Orthorhombic Cr2Co3Ir3 from first principles

Cr2Co3Ir3 was modelled from CrIr3 (Pm-3m) by replacing 50% of the Ir by Co in an ordered pattern.

The geometry is from r2SCAN (our DFT code, 500 eV cutoff) under symmetry constraints. Single-point runs followed with rMGGAC (VASP). Values from the machine-learned potential MACE-MPA-0 follow a separate relaxation.

Computing times, on virtual CPUs of a shared AMD EPYC server
Method | k-points | One run
r2SCAN (our DFT code) | 9×9×9 | 2.8 min on 2 CPUs
r2SCAN (VASP) | 9×9×9 | not given
rMGGAC (VASP) | 9×9×9 | not given
r2SCAN+rVV10 (our DFT code) | 9×9×9 | 1.7 min on 2 CPUs
MACE-MPA-0 | n/a | under 1 s on 1 CPU
PBEsol+DMFT (w2dynamics) | 8×8×8 | not given
One run is the wall time to compute the 8-atom cell from scratch, at fixed geometry with those k-points, plus any analysis of its bands, orbitals and charges, which differs between methods. DMFT's k-points and times are for primitive cells, which can have fewer atoms, and one run covers its bands and all the iterations of its loop.

r2SCAN tends to overstate a metal's moments. rMGGAC is the meta-GGA MGGAC with a revised correlation, which also depends on the kinetic energy density. The density of states is a broadened average over interpolated bands, and can be 20% or more from the value at the Fermi level itself. The spins were started parallel, and another order may lie lower. A review of the runs doubts the spin moment per atom and density of states from rMGGAC (VASP), as the run may have ended in a false, metastable or unconverged electronic or spin state.

Orthorhombic, Fmmm (No. 69), with a = 7.228 Å, b = 7.484 Å, c = 7.549 Å
Cr 8d (1/4, 0, 1/4)
Co 8e (1/4, 1/4, 0), 4b (0, 0, 1/2)
Ir 4a (0, 0, 0), 8c (0, 1/4, 1/4)

At 0 K, PBEsol in our DFT code finds no imaginary vibration at the zone centre.

Property | Method and value
Formation energy (eV/atom) | MACE-MPA-0 gives −0.079
Spin moment per atom (μB) | rMGGAC gives 1.30
Volume per atom (Å³) | MACE-MPA-0 gives 12.63
Bulk modulus (GPa) | MACE-MPA-0 gives 245
Density of states within 0.4 eV of E_F (states/eV per atom) | rMGGAC gives 1.09

The hybrid HSE06 in our DFT code has no result, as its electronic state failed the program's own checks. The hybrid HISS in our DFT code has no result, as it relaxes the crystal to another structure. Dynamical mean-field theory (PBEsol+DMFT in w2dynamics; U = 7.3 eV and J = 0.88 eV on Co d; U = 4.5 eV and J = 0.7 eV on Cr d) describes the paramagnet at 600 K. Such results depend on U and J. The paramagnet is a metal whose quasiparticles are damped, so its mass enhancement is rough. It has a mass enhancement of 1.9 and unscreened d moments of up to 1.2 μB.